Tetragonal Li2MgSiSe4 from first principles

This crystal was derived from Na2CdSiSe4 (I-4) by replacing Na by Li, then replacing Cd by Mg.

The geometry is from HSE06 (our DFT code, 420 eV cutoff) under symmetry constraints. Single-point runs followed with MS2 (GPAW). Values from r2SCAN (our DFT code) and the machine-learned potential PET-MAD-S 1.6 follow a separate relaxation.

Computing times, on virtual CPUs of a shared AMD EPYC server
Method | k-points | One run
HSE06 (our DFT code) | 6×6×6 | 55 s on 6 CPUs
r2SCAN (our DFT code) | 6×6×6 | 54 s on 1 CPU
MS2 (GPAW) | 6×6×6 | not given
OFR2 (VASP) | 6×6×6 | not given
r2SCAN50 (our DFT code) | 3×3×3 | 85 s on 1 CPU
PET-MAD-S 1.6 | n/a | under 1 s on 1 CPU
One run is the wall time to compute the 8-atom cell from scratch, at fixed geometry with those k-points, plus any analysis of its bands, orbitals and charges, which differs between methods. Semilocal runs correct the energies, forces and stresses of r2SCAN50 (our DFT code) for a coarse k-mesh, and a single run's time leaves them out.

The crystal is tetragonal, I-4 (No. 82), with a = 5.902 Å, c = 10.926 Å. Its sites are Li 2a (0, 0, 0), 2d (1/2, 0, 1/4); Si 2c (0, 1/2, 1/4); Se 8g (0.229, 0.278, 0.3680); Mg 2b (0, 0, 1/2). Li has 4 Se at 2.52 to 2.63 Å; Mg has 4 Se at 2.57 Å; Si has 4 Se at 2.28 Å.

Property | Method and value
Band gap (eV) | HSE06 gives 3.89, r2SCAN gives 3.33, MS2 gives 3.44
Formation energy (eV/atom) | HSE06 gives −1.108, r2SCAN gives −1.139, PET-MAD-S 1.6 gives −1.144
Volume per atom (Å³) | HSE06 gives 23.78, r2SCAN gives 23.78, PET-MAD-S 1.6 gives 23.71
Bulk modulus (GPa) | PET-MAD-S 1.6 gives 35
Harmonic-mean electron mass (m_e) | r2SCAN gives 0.712
Shear modulus (GPa) | PET-MAD-S 1.6 gives 16
Debye temperature from elasticity (K) | PET-MAD-S 1.6 gives 251

In HSE06 the gap is direct. r2SCAN50 typically makes a semiconductor's gap 2.2 eV too wide. The hybrid r2SCAN50 in our DFT code disagrees on the band gap, giving 6.30 eV.

At 0 K, HSE06 finds no imaginary vibration at the zone centre.